Relaxed structures: CdMgW2O8

One point defect at a time was put into CdMgW2O8: Mg-on-W antisite (4-fold site); O interstitial. The perfect cell has 24 atoms. Its lattice was held, and the atoms relaxed.

A neutral Mg-on-W antisite (4-fold site) in CdMgW2O8 (P2), 24-atom cell, spin-polarized, relaxed in PBE (VASP):
24
Lattice="-4.8282 0 -5.0496 4.9845 0 -5.0957 4.9064 -5.8926 -0.0231" pbc="T T T"
O 1.446 -2.151 -9.632
O 3.847 -3.739 -8.454
O -0.817 -0.614 -8.501
Cd 2.57 -1.928 -7.621
W 4.967 -4.866 -7.538
O 6.262 -3.816 -6.818
O 1.294 -3.739 -6.787
O 1.06 -0.573 -6.791
O 3.859 -5.152 -6.087
O -1.265 -2.306 -5.733
O 3.695 -2.151 -5.609
Mg 2.468 -3.996 -5.069
Mg 7.502 -3.996 -5.123
Mg 0.078 -0.893 -5.073
W 4.985 -0.949 -5.096
O 1.421 -2.306 -4.413
O 1.078 -5.276 -4.157
O 6.11 -5.152 -4.105
O 3.707 -3.816 -3.374
O -0.904 -0.573 -3.354
W 5.002 -4.866 -2.653
Cd 2.492 -1.961 -2.548
O 0.973 -0.614 -1.644
O 3.906 -5.276 -0.939

A neutral O interstitial in CdMgW2O8 (P2), 24-atom cell, relaxed in PBE (VASP):
25
Lattice="-4.8282 0 -5.0496 4.9845 0 -5.0957 4.9064 -5.8926 -0.0231" pbc="T T T"
O -0.834 -0.507 -8.649
O 3.843 -3.773 -8.392
W 5.142 -4.814 -7.676
Cd 2.576 -1.886 -7.643
O 1.432 -3.851 -6.952
O 6.281 -3.64 -6.883
O 1.249 -0.408 -6.67
O -0.599 -2.18 -6.523
O 3.996 -5.299 -6.106
O 3.77 -2.198 -5.765
O -1.429 -2.168 -5.311
Mg 2.555 -4.039 -5.211
Mg 7.398 -4.078 -5.064
W 4.998 -1.052 -5.106
W 0.126 -0.929 -5.121
O 1.283 -2.242 -4.617
O 6.106 -2.271 -4.391
O 6.045 -5.349 -4.192
O 1.175 -5.242 -4.15
O 3.741 -3.812 -3.502
O -0.848 -0.584 -3.462
Cd 2.394 -1.794 -2.746
W 4.883 -4.84 -2.566
O 1.003 -0.579 -1.555
O 3.865 -5.173 -1.016
